Relaxed structures: Cd4ZnS5

In Cd4ZnS5, every Cd atom was replaced by Mg, Hg or Pb. Each began in the structure of Cd4ZnS5, and the atoms and the lattice relaxed within its symmetry.

Cd4ZnS5 (I-4m2), relaxed in PBEsol+U (VASP):
{"group": "I-4m2", "cell": {"a": 4.034, "c": 28.851}, "sites": [["Cd", "4e", 0, 0, 0.1979], ["Cd", "4e", 0, 0, 0.4064], ["S", "2d", 0, 0.5, 0.75], ["S", "4f", 0, 0.5, 0.1457], ["S", "4f", 0, 0.5, 0.5413], ["Zn", "2a", 0, 0, 0]]}

Cd4ZnS5 (I-4m2), relaxed in r2SCAN+rVV10 (our DFT code):
{"group": "I-4m2", "cell": {"a": 4.049, "c": 29.033}, "sites": [["Cd", "4e", 0, 0, 0.198], ["Cd", "4e", 0, 0, 0.4059], ["S", "2d", 0, 0.5, 0.75], ["S", "4f", 0, 0.5, 0.146], ["S", "4f", 0, 0.5, 0.542], ["Zn", "2a", 0, 0, 0]]}

Mg4ZnS5 (I-4m2), relaxed in r2SCAN (our DFT code):
{"group": "I-4m2", "cell": {"a": 3.959, "c": 28.122}, "sites": [["Mg", "4e", 0, 0, 0.1989], ["Mg", "4e", 0, 0, 0.4032], ["S", "2d", 0, 0.5, 0.75], ["S", "4f", 0, 0.5, 0.1478], ["S", "4f", 0, 0.5, 0.5459], ["Zn", "2a", 0, 0, 0]]}

Mg4ZnS5 (I-4m2), relaxed in r2SCAN+rVV10 (our DFT code):
{"group": "I-4m2", "cell": {"a": 3.947, "c": 28.053}, "sites": [["Mg", "4e", 0, 0, 0.1989], ["Mg", "4e", 0, 0, 0.4033], ["S", "2d", 0, 0.5, 0.75], ["S", "4f", 0, 0.5, 0.1477], ["S", "4f", 0, 0.5, 0.5458], ["Zn", "2a", 0, 0, 0]]}

Hg4ZnS5 (I-4m2), relaxed in r2SCAN (our DFT code):
{"group": "I-4m2", "cell": {"a": 4.088, "c": 29.451}, "sites": [["Hg", "4e", 0, 0, 0.1978], ["Hg", "4e", 0, 0, 0.4066], ["S", "2d", 0, 0.5, 0.75], ["S", "4f", 0, 0.5, 0.1456], ["S", "4f", 0, 0.5, 0.541], ["Zn", "2a", 0, 0, 0]]}

Hg4ZnS5 (I-4m2), relaxed in r2SCAN+rVV10 (our DFT code):
{"group": "I-4m2", "cell": {"a": 4.063, "c": 29.334}, "sites": [["Hg", "4e", 0, 0, 0.1978], ["Hg", "4e", 0, 0, 0.4067], ["S", "2d", 0, 0.5, 0.75], ["S", "4f", 0, 0.5, 0.1456], ["S", "4f", 0, 0.5, 0.5409], ["Zn", "2a", 0, 0, 0]]}

Pb4ZnS5 (I-4m2), unstable to distortion according to a learned potential, relaxed in PBEsol (our DFT code):
{"group": "I-4m2", "cell": {"a": 4.254, "c": 33.93}, "sites": [["Pb", "4e", 0, 0, 0.1957], ["Pb", "4e", 0, 0, 0.4128], ["S", "2d", 0, 0.5, 0.75], ["S", "4f", 0, 0.5, 0.1415], ["S", "4f", 0, 0.5, 0.5326], ["Zn", "2a", 0, 0, 0]]}

Pb4ZnS5 (I-4m2), unstable to distortion according to a learned potential, relaxed in PBEsol+U (VASP):
{"group": "I-4m2", "cell": {"a": 4.242, "c": 33.92}, "sites": [["Pb", "4e", 0, 0, 0.1955], ["Pb", "4e", 0, 0, 0.4133], ["S", "2d", 0, 0.5, 0.75], ["S", "4f", 0, 0.5, 0.1411], ["S", "4f", 0, 0.5, 0.532], ["Zn", "2a", 0, 0, 0]]}

Pb4ZnS5 (I-4m2), unstable to distortion according to a learned potential, relaxed in r2SCAN+rVV10 (our DFT code):
{"group": "I-4m2", "cell": {"a": 4.228, "c": 34.524}, "sites": [["Pb", "4e", 0, 0, 0.1957], ["Pb", "4e", 0, 0, 0.4127], ["S", "2d", 0, 0.5, 0.75], ["S", "4f", 0, 0.5, 0.1415], ["S", "4f", 0, 0.5, 0.5328], ["Zn", "2a", 0, 0, 0]]}

Hg4ZnS5 (I-4m2), held on the lattice of Cd4ZnS5, relaxed in r2SCAN (our DFT code):
{"group": "I-4m2", "cell": {"a": 4.069, "c": 29.142}, "sites": [["Hg", "4e", 0, 0, 0.1978], ["Hg", "4e", 0, 0, 0.4067], ["S", "2d", 0, 0.5, 0.75], ["S", "4f", 0, 0.5, 0.1455], ["S", "4f", 0, 0.5, 0.5408], ["Zn", "2a", 0, 0, 0]]}

Hg4ZnS5 (I-4m2), held on the lattice of Cd4ZnS5, relaxed in PBEsol (our DFT code):
{"group": "I-4m2", "cell": {"a": 4.037, "c": 28.855}, "sites": [["Hg", "4e", 0, 0, 0.1978], ["Hg", "4e", 0, 0, 0.4066], ["S", "2d", 0, 0.5, 0.75], ["S", "4f", 0, 0.5, 0.1457], ["S", "4f", 0, 0.5, 0.5411], ["Zn", "2a", 0, 0, 0]]}

Hg4ZnS5 (I-4m2), held on the lattice of Cd4ZnS5, relaxed in r2SCAN+rVV10 (our DFT code):
{"group": "I-4m2", "cell": {"a": 4.049, "c": 29.032}, "sites": [["Hg", "4e", 0, 0, 0.1978], ["Hg", "4e", 0, 0, 0.4068], ["S", "2d", 0, 0.5, 0.75], ["S", "4f", 0, 0.5, 0.1455], ["S", "4f", 0, 0.5, 0.5408], ["Zn", "2a", 0, 0, 0]]}
